CrTiTaC3 (Imm2)

CrTiTaC3 was modelled from CrZrTaC3 (Imm2; itself made from TaC by substitution) by replacing Zr by Ti.

How was it computed?
r2SCAN: meta-GGA DFT (VASP), gave the structure
PBEsol: plane-wave DFT (VASP), relaxed for itself
SevenNet-0: machine-learned potential, relaxed for itself

Computing times, on virtual CPUs of a shared Intel Xeon server
Method | k-points | One run
r2SCAN (VASP) | 12×12×12 | not given
r2SCAN (GPAW) | 12×12×12 | 10 min on 8 CPUs
PBEsol (VASP) | 12×12×12 | not given
RPA@PBEsol (VASP) | n/a | not given
SevenNet-0 | n/a | under 1 s on 1 CPU
PBEsol+DMFT (w2dynamics) | 12×12×12 | not given
One run is the wall time to compute the 6-atom cell from scratch, at fixed geometry with those k-points, plus any analysis of its bands, orbitals and charges, which differs between methods. The RPA's time for a cell covers about twenty starts of its program, on the primitive cell and several k-meshes, which count as one run. DMFT's k-points and times are for primitive cells, which can have fewer atoms, and one run covers its bands and all the iterations of its loop.

r2SCAN tends to overstate a metal's moments. The formation energy's elemental references include diamond-cubic C. The density of states is a broadened average over interpolated bands, and can be 20% or more from the value at the Fermi level itself. Bulk CrTiTaC3 was computed with parallel spins. At its relaxed geometry under PBEsol, one antiparallel start ends within 15 meV per magnetic atom, so the true order is left open. That test may not hold for r2SCAN, which finds much larger moments.

What does the calculation predict?
Property | r2SCAN | PBEsol | SevenNet-0
Formation energy (eV/atom) | −0.589 | −0.476 | −0.462
Spin moment per atom (μB) | 0.40 | 0.25 | n/a
Volume per atom (Å³) | 10.25 | 9.85 | 10.16
Bulk modulus (GPa) | n/a | n/a | 269
Density of states at E_F (states/eV per atom) | 0.29 | 0.54 | n/a

It has no band gap in r2SCAN. Dynamical mean-field theory (PBEsol+DMFT in w2dynamics; U = 4.5 eV and J = 0.7 eV on Cr d; U = 3.7 eV and J = 0.57 eV on Ti d) describes the paramagnet at 600 K. Such results depend on U and J. The paramagnet is a bad metal, in which d electrons of Cr scatter too strongly to form quasiparticles, so it has no mass enhancement. It has unscreened d moments of up to 1.5 μB.

What is known of its stability?
At 0 K, SevenNet-0 finds no imaginary vibration in a supercell of 48 atoms. The RPA's numerical error is about 5 meV per atom in a crystal with a clear gap and 15 in one without (40 in a magnetic metal), or at times three times that, so it doesn't resolve smaller differences. Its formation energies count from magnetic elements whose own energies can be 0.1 to 0.2 eV per atom off. In RPA@PBEsol (VASP), at the r2SCAN geometry and so with some strain energy, this crystal's formation energy from the elements is −0.499 eV/atom.

Where are the atoms?
The crystal is orthorhombic (Imm2). Its primitive cell in extended XYZ format, in Å:
6
Lattice="-3.0927 0 0 0 4.3682 0 1.5464 -2.1841 -4.5538" pbc="T T T"
C 0 2.184 -3.066
C -1.546 0 -4.538
C -1.546 0 -1.512
Cr -1.546 2.184 -4.54
Ti 0 0 -3.038
Ta -1.546 2.184 -1.52